Crystal record: MoPd2NiGe2 (P-4m2)

This crystal was built from RuPd2NiGe2 (P-4m2; itself made from PdNiGe by substitution) by replacing Ru by Mo.

Structure relaxed by PBE in the program Quantum ESPRESSO. Relaxed separately: the machine-learned potential MACE-MPA-0 and PBEsol (VASP).

Computing times, on virtual CPUs of a shared server
Method | k-points | One run
PBE (Quantum ESPRESSO) | 10×10×6 | 78 s on 6 CPUs
PBEsol (VASP) | 10×10×6 | not given
MACE-MPA-0 | n/a | under 1 s on 1 CPU
One run is the wall time to compute the 6-atom cell from scratch, at fixed geometry with those k-points, plus any analysis of its bands, orbitals and charges, which differs between methods.

A machine-learned potential finds that this structure, once disturbed, distorts and gains at least 15 meV per atom. The density of states is a broadened average over interpolated bands, and can be 20% or more from the value at the Fermi level itself. The properties listed below are for a state with no moment on Ni.

The crystal is tetragonal, P-4m2 (No. 115), with a = 3.650 Å, c = 6.820 Å. Its sites are Ni 1b (1/2, 1/2, 0); Ge 2g (1/2, 0, 0.263); Mo 1a (0, 0, 0); Pd 2g (0, 1/2, 0.373).

Formation energy (eV/atom): PBE gives −0.146, MACE-MPA-0 gives −0.228, PBEsol gives −0.181
Volume per atom (Å³): PBE gives 15.15, MACE-MPA-0 gives 15.04, PBEsol gives 14.58
Bulk modulus (GPa): MACE-MPA-0 gives 147
Density of states at E_F (states/eV per atom): PBE gives 1.03, PBEsol gives 1.01

It has no band gap in PBE, and the states at the Fermi level are mainly Mo d and Ni d.

At 0 K, MACE-MPA-0 finds it unstable, with imaginary vibration in a supercell of 48 atoms (down to 30i cm⁻¹).